Relaxed structures: Sr2CaAl

In Sr2CaAl, every Ca atom was replaced by Mg, Ba or Eu. Each began in the structure of Sr2CaAl, and the atoms and the lattice relaxed within its symmetry.

Sr2CaAl (P4mm), relaxed in PBEsol (our DFT code):
{"group": "P4mm", "cell": {"a": 3.903, "c": 9.893}, "sites": [["Al", "1b", 0.5, 0.5, 0.8001], ["Ca", "1a", 0, 0, 0.6339], ["Sr", "1a", 0, 0, 0.0006], ["Sr", "1b", 0.5, 0.5, 0.3338]]}

Sr2CaAl (P4mm), relaxed in PBEsol+D3(BJ) (GPAW):
{"group": "P4mm", "cell": {"a": 3.843, "c": 9.671}, "sites": [["Al", "1b", 0.5, 0.5, 0.7999], ["Ca", "1a", 0, 0, 0.6316], ["Sr", "1a", 0, 0, 0.0035], ["Sr", "1b", 0.5, 0.5, 0.3334]]}

Sr2CaAl (P4mm), relaxed in r2SCAN-L (VASP):
{"group": "P4mm", "cell": {"a": 3.93, "c": 10.092}, "sites": [["Al", "1b", 0.5, 0.5, 0.7993], ["Ca", "1a", 0, 0, 0.6353], ["Sr", "1a", 0, 0, 0.999], ["Sr", "1b", 0.5, 0.5, 0.3347]]}

Sr2CaAl (P4mm), relaxed in r2SCAN (VASP):
{"group": "P4mm", "cell": {"a": 3.955, "c": 10.227}, "sites": [["Al", "1b", 0.5, 0.5, 0.8002], ["Ca", "1a", 0, 0, 0.6361], ["Sr", "1a", 0, 0, 0.9978], ["Sr", "1b", 0.5, 0.5, 0.3343]]}

Sr2CaAl (P4mm), relaxed in HISS (our DFT code):
{"group": "P4mm", "cell": {"a": 3.983, "c": 10.206}, "sites": [["Al", "1b", 0.5, 0.5, 0.8], ["Ca", "1a", 0, 0, 0.6355], ["Sr", "1a", 0, 0, 0.9983], ["Sr", "1b", 0.5, 0.5, 0.3346]]}

Sr2CaAl (P4mm), relaxed in HSE06 (our DFT code):
{"group": "P4mm", "cell": {"a": 3.976, "c": 10.165}, "sites": [["Al", "1b", 0.5, 0.5, 0.7996], ["Ca", "1a", 0, 0, 0.635], ["Sr", "1a", 0, 0, 0.9989], ["Sr", "1b", 0.5, 0.5, 0.3349]]}

Sr2CaAl (P4mm), relaxed in vdW-DF (SIESTA):
{"group": "P4mm", "cell": {"a": 3.978, "c": 9.959}, "sites": [["Al", "1b", 0.5, 0.5, 0.7982], ["Ca", "1a", 0, 0, 0.6288], ["Sr", "1a", 0, 0, 0.0065], ["Sr", "1b", 0.5, 0.5, 0.335]]}

Sr2MgAl (P4mm), unstable to distortion according to a learned potential, relaxed in r2SCAN-L (VASP):
{"group": "P4mm", "cell": {"a": 3.834, "c": 9.319}, "sites": [["Al", "1b", 0.5, 0.5, 0.7647], ["Mg", "1a", 0, 0, 0.6271], ["Sr", "1a", 0, 0, 0.0015], ["Sr", "1b", 0.5, 0.5, 0.3752]]}

Sr2MgAl (P4mm), unstable to distortion according to a learned potential, relaxed in r2SCAN (VASP):
{"group": "P4mm", "cell": {"a": 3.838, "c": 9.482}, "sites": [["Al", "1b", 0.5, 0.5, 0.7645], ["Mg", "1a", 0, 0, 0.6286], ["Sr", "1a", 0, 0, 0.9997], ["Sr", "1b", 0.5, 0.5, 0.3756]]}

Sr2MgAl (P4mm), unstable to distortion according to a learned potential, relaxed in HISS (our DFT code):
{"group": "P4mm", "cell": {"a": 3.781, "c": 9.798}, "sites": [["Al", "1b", 0.5, 0.5, 0.7731], ["Mg", "1a", 0, 0, 0.623], ["Sr", "1a", 0, 0, 0.0007], ["Sr", "1b", 0.5, 0.5, 0.3716]]}

Sr2MgAl (P4mm), unstable to distortion according to a learned potential, relaxed in HSE06 (our DFT code):
{"group": "P4mm", "cell": {"a": 3.787, "c": 9.745}, "sites": [["Al", "1b", 0.5, 0.5, 0.7724], ["Mg", "1a", 0, 0, 0.623], ["Sr", "1a", 0, 0, 0.0012], ["Sr", "1b", 0.5, 0.5, 0.3717]]}

Sr2BaAl (P4mm), relaxed in PBEsol+D3(BJ) (GPAW):
{"group": "P4mm", "cell": {"a": 3.991, "c": 9.991}, "sites": [["Al", "1b", 0.5, 0.5, 0.8296], ["Ba", "1a", 0, 0, 0.629], ["Sr", "1a", 0, 0, 0.0037], ["Sr", "1b", 0.5, 0.5, 0.3061]]}

Sr2BaAl (P4mm), relaxed in r2SCAN-L (VASP):
{"group": "P4mm", "cell": {"a": 4.133, "c": 10.436}, "sites": [["Al", "1b", 0.5, 0.5, 0.8323], ["Ba", "1a", 0, 0, 0.6357], ["Sr", "1a", 0, 0, 0.9984], ["Sr", "1b", 0.5, 0.5, 0.3019]]}

Sr2BaAl (P4mm), relaxed in HISS (our DFT code):
{"group": "P4mm", "cell": {"a": 4.162, "c": 10.625}, "sites": [["Al", "1b", 0.5, 0.5, 0.8311], ["Ba", "1a", 0, 0, 0.6342], ["Sr", "1a", 0, 0, 0.0001], ["Sr", "1b", 0.5, 0.5, 0.303]]}

Sr2BaAl (P4mm), relaxed in HSE06 (our DFT code):
{"group": "P4mm", "cell": {"a": 4.155, "c": 10.602}, "sites": [["Al", "1b", 0.5, 0.5, 0.831], ["Ba", "1a", 0, 0, 0.6341], ["Sr", "1a", 0, 0, 0.0004], ["Sr", "1b", 0.5, 0.5, 0.3029]]}

Sr2BaAl (P4mm), relaxed in vdW-DF (SIESTA):
{"group": "P4mm", "cell": {"a": 4.165, "c": 10.157}, "sites": [["Al", "1b", 0.5, 0.5, 0.8307], ["Ba", "1a", 0, 0, 0.6261], ["Sr", "1a", 0, 0, 0.0075], ["Sr", "1b", 0.5, 0.5, 0.3041]]}

Sr2EuAl (P4mm), spin-polarized, relaxed in r2SCAN (VASP):
{"group": "P4mm", "cell": {"a": 3.973, "c": 10.166}, "sites": [["Al", "1b", 0.5, 0.5, 0.7991], ["Eu", "1a", 0, 0, 0.6355], ["Sr", "1a", 0, 0, 0.9972], ["Sr", "1b", 0.5, 0.5, 0.3365]]}

Sr2EuAl (P4mm), spin-polarized, relaxed in HISS (our DFT code):
{"group": "P4mm", "cell": {"a": 4.02, "c": 10.472}, "sites": [["Al", "1b", 0.5, 0.5, 0.8103], ["Eu", "1a", 0, 0, 0.6359], ["Sr", "1a", 0, 0, 0.9977], ["Sr", "1b", 0.5, 0.5, 0.3245]]}

Sr2EuAl (P4mm), spin-polarized, relaxed in HSE06 (our DFT code):
{"group": "P4mm", "cell": {"a": 4.023, "c": 10.366}, "sites": [["Al", "1b", 0.5, 0.5, 0.8101], ["Eu", "1a", 0, 0, 0.6348], ["Sr", "1a", 0, 0, 0.9988], ["Sr", "1b", 0.5, 0.5, 0.3246]]}

Sr2BaAl (P4mm), held on the lattice of Sr2CaAl, relaxed in PBEsol (our DFT code):
{"group": "P4mm", "cell": {"a": 3.903, "c": 9.893}, "sites": [["Al", "1b", 0.5, 0.5, 0.8283], ["Ba", "1a", 0, 0, 0.6266], ["Sr", "1a", 0, 0, 0.0059], ["Sr", "1b", 0.5, 0.5, 0.3076]]}

Sr2BaAl (P4mm), held on the lattice of Sr2CaAl, relaxed in r2SCAN-L (VASP):
{"group": "P4mm", "cell": {"a": 3.929, "c": 10.089}, "sites": [["Al", "1b", 0.5, 0.5, 0.8306], ["Ba", "1a", 0, 0, 0.6292], ["Sr", "1a", 0, 0, 0.0038], ["Sr", "1b", 0.5, 0.5, 0.3048]]}

Sr2BaAl (P4mm), held on the lattice of Sr2CaAl, relaxed in r2SCAN (VASP):
{"group": "P4mm", "cell": {"a": 3.956, "c": 10.225}, "sites": [["Al", "1b", 0.5, 0.5, 0.8305], ["Ba", "1a", 0, 0, 0.6306], ["Sr", "1a", 0, 0, 0.0024], ["Sr", "1b", 0.5, 0.5, 0.3048]]}

Sr2BaAl (P4mm), held on the lattice of Sr2CaAl, relaxed in HISS (our DFT code):
{"group": "P4mm", "cell": {"a": 3.983, "c": 10.207}, "sites": [["Al", "1b", 0.5, 0.5, 0.8305], ["Ba", "1a", 0, 0, 0.6286], ["Sr", "1a", 0, 0, 0.0047], ["Sr", "1b", 0.5, 0.5, 0.3047]]}

Sr2BaAl (P4mm), held on the lattice of Sr2CaAl, relaxed in HSE06 (our DFT code):
{"group": "P4mm", "cell": {"a": 3.976, "c": 10.166}, "sites": [["Al", "1b", 0.5, 0.5, 0.8301], ["Ba", "1a", 0, 0, 0.6282], ["Sr", "1a", 0, 0, 0.0051], ["Sr", "1b", 0.5, 0.5, 0.3049]]}
